Relaxed structures: Co5Ni3SiGe3

Hydrostatic pressure was applied to Co5Ni3SiGe3. The atoms and the lattice relaxed at each pressure.

Co5Ni3SiGe3 (P3m1), at 4 GPa, spin-polarized, relaxed in PBEsol (VASP):
{"group": "P3m1", "cell": {"a": 3.909, "c": 9.839}, "sites": [["Co", "1a", 0, 0, 0.1115], ["Co", "1a", 0, 0, 0.6296], ["Co", "1b", "1/3", "2/3", 0.5025], ["Co", "1b", "1/3", "2/3", 0.7532], ["Co", "1c", "2/3", "1/3", 0.8827], ["Ge", "1a", 0, 0, 0.3804], ["Ge", "1c", "2/3", "1/3", 0.1262], ["Ge", "1c", "2/3", "1/3", 0.6309], ["Ni", "1b", "1/3", "2/3", 0.2475], ["Ni", "1b", "1/3", "2/3", 0.9957], ["Ni", "1c", "2/3", "1/3", 0.3722], ["Si", "1a", 0, 0, 0.8676]]}

Co5Ni3SiGe3 (P3m1), at 8 GPa, spin-polarized, relaxed in PBEsol (VASP):
{"group": "P3m1", "cell": {"a": 3.891, "c": 9.769}, "sites": [["Co", "1a", 0, 0, 0.1126], ["Co", "1a", 0, 0, 0.6292], ["Co", "1b", "1/3", "2/3", 0.5026], ["Co", "1b", "1/3", "2/3", 0.753], ["Co", "1c", "2/3", "1/3", 0.8823], ["Ge", "1a", 0, 0, 0.3794], ["Ge", "1c", "2/3", "1/3", 0.1261], ["Ge", "1c", "2/3", "1/3", 0.6306], ["Ni", "1b", "1/3", "2/3", 0.2479], ["Ni", "1b", "1/3", "2/3", 0.9959], ["Ni", "1c", "2/3", "1/3", 0.3728], ["Si", "1a", 0, 0, 0.8678]]}

Co5Ni3SiGe3 (P3m1), at 12 GPa, spin-polarized, relaxed in PBEsol (VASP):
{"group": "P3m1", "cell": {"a": 3.874, "c": 9.706}, "sites": [["Co", "1a", 0, 0, 0.1133], ["Co", "1a", 0, 0, 0.6289], ["Co", "1b", "1/3", "2/3", 0.5026], ["Co", "1b", "1/3", "2/3", 0.7528], ["Co", "1c", "2/3", "1/3", 0.8821], ["Ge", "1a", 0, 0, 0.3787], ["Ge", "1c", "2/3", "1/3", 0.1261], ["Ge", "1c", "2/3", "1/3", 0.6304], ["Ni", "1b", "1/3", "2/3", 0.2481], ["Ni", "1b", "1/3", "2/3", 0.996], ["Ni", "1c", "2/3", "1/3", 0.3732], ["Si", "1a", 0, 0, 0.868]]}
